Trigonal Rb2MnI6O18 from first principles

The starting structure is that of Cs2TiI6O18 (R-3), with Ti replaced by Mn, and Cs replaced by Rb.

VASP relaxed the atoms and the lattice in PBE+U, with PBE PAW potentials (O, Mn_pv, Rb_sv, I), a 520 eV cutoff, Gaussian smearing of 0.05 eV, U = 3.9 eV on Mn d and 3×3×3 k-points along the computed cell's own vectors. r2SCAN was run once at that geometry, with no U, from the same starting spins. The spins are collinear and spin–orbit coupling is left out, so no moment has an orbital part. An atom's moment is the part within a sphere round it, so the atoms' moments needn't add up to the cell's. In a test, such moments on V to Ni lay typically 0.2 to 0.4 μB from measured ordered moments.

Computing times, on virtual CPUs of a shared Intel Xeon server
Method | k-points | Work | Runs | Total CPU time
PBE+U (VASP) | 3×3×3 | 1 cell of 27 atoms, relaxed | 2 | 28 min
r2SCAN (VASP) | 3×3×3 | 1 cell of 27 atoms, fixed geometry | 1 | 40 min
A total includes any relaxation, mostly from another method's geometry, and further runs for band edges, spin states, other properties or references, whose cells and meshes can differ.

The PBE+U formation energy is against the pure elements, each relaxed by the same method but with no U on Mn. It includes the fitted corrections of Wang et al. (2021) that the Materials Project uses: −0.687 eV for each O and −1.668 eV for each Mn. In a test on known compounds, such values lay typically 0.05 eV per atom from measured enthalpies, and over 0.18 in one case of ten. It doesn't show whether the crystal is stable against other compounds.

The crystal is trigonal (R-3). Its 27-atom cell in JSON:
{"lattice_angstrom": [[5.8055, 3.3518, 3.8991], [-5.8055, 3.3518, 3.8991], [0.0, -6.7036, 3.8991]], "species": ["O", "O", "O", "O", "O", "O", "O", "O", "O", "O", "O", "O", "O", "O", "O", "O", "O", "O", "Mn", "Rb", "Rb", "I", "I", "I", "I", "I", "I"], "fractional": [[0.5519, 0.3229, 0.323], [0.323, 0.5519, 0.3229], [0.3229, 0.323, 0.5519], [0.4481, 0.6771, 0.677], [0.677, 0.4481, 0.6771], [0.6771, 0.677, 0.4481], [0.9082, 0.2935, 0.3887], [0.3887, 0.9082, 0.2935], [0.2935, 0.3887, 0.9082], [0.0918, 0.7065, 0.6113], [0.6113, 0.0918, 0.7065], [0.7065, 0.6113, 0.0918], [0.6853, 0.102, 0.097], [0.097, 0.6853, 0.102], [0.102, 0.097, 0.6853], [0.3147, 0.898, 0.903], [0.903, 0.3147, 0.898], [0.898, 0.903, 0.3147], [0.5, 0.5, 0.5], [0.1712, 0.1712, 0.1712], [0.8288, 0.8288, 0.8288], [0.7017, 0.1455, 0.335], [0.335, 0.7017, 0.1455], [0.1455, 0.335, 0.7017], [0.2983, 0.8545, 0.665], [0.665, 0.2983, 0.8545], [0.8545, 0.665, 0.2983]]}

Spin moments in μB, in the same order of atoms:
PBE+U: −0.03 −0.03 −0.03 −0.03 −0.03 −0.03 0.00 0.00 0.00 0.00 0.00 0.00 −0.01 −0.01 −0.01 −0.01 −0.01 −0.01 3.15 0.00 0.00 0.01 0.01 0.01 0.01 0.01 0.01
r2SCAN: 0.00 0.00 0.00 0.00 0.00 0.00 0.01 0.01 0.01 0.01 0.01 0.01 −0.01 −0.01 −0.01 −0.01 −0.01 −0.01 2.88 0.00 0.00 0.01 0.01 0.01 0.01 0.01 0.01

Property | Method and value
Net spin moment of the 27-atom cell | PBE+U gives 3.00 μB, r2SCAN gives 3.00 μB
Formation energy | PBE+U gives −1.138 eV/atom
Volume | PBE+U gives 16.86 Å³ per atom

In PBE+U the state given has parallel spins, and a gap at the computed k-points. Its spins started with sizes of 5 μB on Mn. The crystal was relaxed from a start with parallel spins. No other order was tried, so the true one is left open. The relaxation kept the symmetry of the atoms and their starting spins. Any distortions of under 0.02 Å were then averaged out.